Relaxed structures: TaNbWMo

In TaNbWMo, one Ta atom in 9 was replaced by Mn or Zr. All runs used one cell of 36 atoms, in which the atoms and the lattice relaxed.

TaNbWMo (Cmm2), relaxed in PBEsol:
{"group": "Cmm2", "cell": {"a": 3.203, "b": 4.553, "c": 8.993}, "sites": [["Mo", "2b", 0, 0.5, 0.7505], ["Nb", "2a", 0, 0, 0.5014], ["Ta", "2a", 0, 0, 0.9986], ["W", "2b", 0, 0.5, 0.2495]]}

TaNbWMo (Cmm2), relaxed in HSE06:
{"group": "Cmm2", "cell": {"a": 3.208, "b": 4.616, "c": 8.953}, "sites": [["Mo", "2b", 0, 0.5, 0.7503], ["Nb", "2a", 0, 0, 0.5023], ["Ta", "2a", 0, 0, 0.9978], ["W", "2b", 0, 0.5, 0.2497]]}

Mn substituting for Ta in TaNbWMo (Cmm2), 1 in 9, relaxed in r2SCAN:
{"group": "Cmm2", "cell": {"a": 9.632, "b": 13.675, "c": 9.042}, "sites": [["Mn", "2a", 0, 0, 0.9977], ["Mo", "2b", 0, 0.5, 0.2494], ["Mo", "4d", 0.1634, 0, 0.2447], ["Mo", "4e", 0, 0.165, 0.2481], ["Mo", "8f", 0.1671, 0.3326, 0.2479], ["Nb", "2a", 0, 0, 0.4991], ["Nb", "4d", 0.1668, 0.5, 0.4992], ["Nb", "4e", 0, 0.3333, 0.4987], ["Nb", "8f", 0.167, 0.1658, 0.4988], ["Ta", "4d", 0.1674, 0.5, 0.002], ["Ta", "4e", 0, 0.3326, 0.0017], ["Ta", "8f", 0.1628, 0.1627, 0.0011], ["W", "2b", 0, 0.5, 0.7514], ["W", "4d", 0.1636, 0, 0.7555], ["W", "4e", 0, 0.1661, 0.7511], ["W", "8f", 0.167, 0.333, 0.7524]]}

Mn substituting for Ta in TaNbWMo (Cmm2), 1 in 9, relaxed in PBEsol:
{"group": "Cmm2", "cell": {"a": 9.574, "b": 13.556, "c": 8.996}, "sites": [["Mn", "2a", 0, 0, 0.9981], ["Mo", "2b", 0, 0.5, 0.2496], ["Mo", "4d", 0.1635, 0, 0.2454], ["Mo", "4e", 0, 0.1651, 0.2482], ["Mo", "8f", 0.1671, 0.3326, 0.2482], ["Nb", "2a", 0, 0, 0.4989], ["Nb", "4d", 0.1667, 0.5, 0.4989], ["Nb", "4e", 0, 0.3333, 0.4985], ["Nb", "8f", 0.1669, 0.1659, 0.4987], ["Ta", "4d", 0.1677, 0.5, 0.002], ["Ta", "4e", 0, 0.3328, 0.0018], ["Ta", "8f", 0.1629, 0.1629, 0.0013], ["W", "2b", 0, 0.5, 0.7511], ["W", "4d", 0.1638, 0, 0.7548], ["W", "4e", 0, 0.1661, 0.751], ["W", "8f", 0.167, 0.333, 0.752]]}

Mn substituting for Ta in TaNbWMo (Cmm2), 1 in 9, relaxed in HSE06:
{"group": "Cmm2", "cell": {"a": 9.604, "b": 13.666, "c": 8.999}, "sites": [["Mn", "2a", 0, 0, 0.9983], ["Mo", "2b", 0, 0.5, 0.2505], ["Mo", "4d", 0.1629, 0, 0.2448], ["Mo", "4e", 0, 0.165, 0.2492], ["Mo", "8f", 0.1673, 0.3324, 0.2483], ["Nb", "2a", 0, 0, 0.4983], ["Nb", "4d", 0.1669, 0.5, 0.4984], ["Nb", "4e", 0, 0.3333, 0.4978], ["Nb", "8f", 0.1673, 0.1656, 0.498], ["Ta", "4d", 0.1666, 0.5, 0.003], ["Ta", "4e", 0, 0.3324, 0.0025], ["Ta", "8f", 0.1623, 0.1621, 0.0017], ["W", "2b", 0, 0.5, 0.7505], ["W", "4d", 0.1633, 0, 0.7555], ["W", "4e", 0, 0.1664, 0.75], ["W", "8f", 0.167, 0.3329, 0.7519]]}

Zr substituting for Ta in TaNbWMo (Cmm2), 1 in 9, relaxed in r2SCAN:
{"group": "Cmm2", "cell": {"a": 9.672, "b": 13.871, "c": 9.019}, "sites": [["Mo", "2b", 0, 0.5, 0.2489], ["Mo", "4d", 0.1688, 0, 0.2524], ["Mo", "4e", 0, 0.1676, 0.2501], ["Mo", "8f", 0.1667, 0.3336, 0.2493], ["Nb", "2a", 0, 0, 0.4987], ["Nb", "4d", 0.1666, 0.5, 0.4983], ["Nb", "4e", 0, 0.3332, 0.4985], ["Nb", "8f", 0.1666, 0.1671, 0.4987], ["Ta", "4d", 0.1656, 0.5, 0.001], ["Ta", "4e", 0, 0.3333, 0.0011], ["Ta", "8f", 0.1682, 0.1681, 0.0014], ["W", "2b", 0, 0.5, 0.7504], ["W", "4d", 0.1681, 0, 0.7481], ["W", "4e", 0, 0.167, 0.7503], ["W", "8f", 0.1666, 0.3335, 0.7504], ["Zr", "2a", 0, 0, 0.0034]]}

Zr substituting for Ta in TaNbWMo (Cmm2), 1 in 9, relaxed in PBEsol:
{"group": "Cmm2", "cell": {"a": 9.622, "b": 13.693, "c": 8.997}, "sites": [["Mo", "2b", 0, 0.5, 0.2495], ["Mo", "4d", 0.1685, 0, 0.2523], ["Mo", "4e", 0, 0.1676, 0.2505], ["Mo", "8f", 0.1667, 0.3336, 0.2497], ["Nb", "2a", 0, 0, 0.4985], ["Nb", "4d", 0.1666, 0.5, 0.4983], ["Nb", "4e", 0, 0.3332, 0.4985], ["Nb", "8f", 0.1666, 0.167, 0.4986], ["Ta", "4d", 0.1656, 0.5, 0.0011], ["Ta", "4e", 0, 0.3333, 0.0012], ["Ta", "8f", 0.168, 0.168, 0.0015], ["W", "2b", 0, 0.5, 0.75], ["W", "4d", 0.168, 0, 0.7481], ["W", "4e", 0, 0.167, 0.7499], ["W", "8f", 0.1667, 0.3335, 0.75], ["Zr", "2a", 0, 0, 0.0031]]}

Zr substituting for Ta in TaNbWMo (Cmm2), 1 in 9, relaxed in HSE06:
{"group": "Cmm2", "cell": {"a": 9.632, "b": 13.915, "c": 8.954}, "sites": [["Mo", "2b", 0, 0.5, 0.2493], ["Mo", "4d", 0.1688, 0, 0.253], ["Mo", "4e", 0, 0.1675, 0.2507], ["Mo", "8f", 0.1666, 0.3336, 0.2499], ["Nb", "2a", 0, 0, 0.4977], ["Nb", "4d", 0.1667, 0.5, 0.4971], ["Nb", "4e", 0, 0.3332, 0.4973], ["Nb", "8f", 0.1666, 0.1671, 0.4976], ["Ta", "4d", 0.1659, 0.5, 0.0019], ["Ta", "4e", 0, 0.3333, 0.002], ["Ta", "8f", 0.1681, 0.168, 0.0026], ["W", "2b", 0, 0.5, 0.7498], ["W", "4d", 0.1679, 0, 0.7476], ["W", "4e", 0, 0.1669, 0.7499], ["W", "8f", 0.1666, 0.3335, 0.7498], ["Zr", "2a", 0, 0, 0.0047]]}
